Sr5TaSb3O15 (P3m1)

This crystal was built from Sr5Ta4O15 (P-3m1) by replacing 75% of the Ta by Sb in an ordered pattern.

Method
The geometry is from HSE06 (VASP, 520 eV cutoff) under symmetry constraints. Values from r2SCAN (VASP) follow a separate relaxation.

Computing times, on virtual CPUs of a shared Intel Xeon server
Method | k-points | One run
HSE06 (VASP) | 2×2×1 | 6.6 min on 6 CPUs
r2SCAN (VASP) | 5×5×2 | 5.7 min on 2 CPUs
LAK (VASP) | 5×5×2 | 6.8 min on 2 CPUs
r2SCAN0 (VASP) | 3×3×1 | 5.9 min on 16 CPUs
One run is the wall time to compute the 24-atom cell from scratch, at fixed geometry with those k-points, plus any analysis of its bands, orbitals and charges, which differs between methods. Semilocal runs correct the energies, forces and stresses of HSE06 (VASP) for a coarse k-mesh, and a single run's time leaves them out.

A machine-learned potential finds that this structure, once disturbed, distorts and gains at least 15 meV per atom. Spin-orbit coupling is left out of the properties listed below, though the crystal holds Sb. The HSE06 k-mesh is coarse, which can put its gap about 0.1 eV off.

Structure
The crystal is trigonal (P3m1). Its primitive cell in extended XYZ format, in Å:
24
Lattice="5.657 0 0 -2.8285 4.8991 0 0 0 11.5525" pbc="T T T"
O 2.828 0.009 0.002
O 4.235 2.445 0.002
O 1.422 2.445 0.002
O -1.436 4.095 9.356
O 4.282 0.794 2.184
O 0 1.608 9.356
O 2.828 3.311 2.184
O 1.436 4.095 9.356
O 1.375 0.794 2.184
O -1.375 4.06 4.467
O 4.2 0.841 7.099
O 0 1.679 4.467
O 2.828 3.216 7.099
O 1.375 4.06 4.467
O 1.457 0.841 7.099
Sr 0 0 0.046
Sr 0 3.266 2.6
Sr 2.828 1.633 8.948
Sr 0 3.266 6.401
Sr 2.828 1.633 5.13
Sb 0 0 3.606
Sb 0 0 7.95
Sb 2.828 1.633 1.17
Ta 0 3.266 10.353

Stability
At 0 K, the machine-learned potential MACE-MPA-0 finds it unstable, with imaginary vibration at the zone centre (down to 138i cm⁻¹).

Properties
Property | Method and value
Band gap (eV) | HSE06 gives 2.95, r2SCAN gives 1.86
Formation energy (eV/atom) | HSE06 gives −2.403, r2SCAN gives −2.605
Volume per atom (Å³) | HSE06 gives 13.34, r2SCAN gives 13.36
Harmonic-mean electron mass (m_e) | r2SCAN gives 0.434

In HSE06 the gap is nearly direct; the conduction edge is mainly Sb s and O p. r2SCAN0 typically makes a semiconductor's gap 0.7 eV too wide. The hybrid r2SCAN0 in the program VASP disagrees on the band gap, giving 4.02 eV.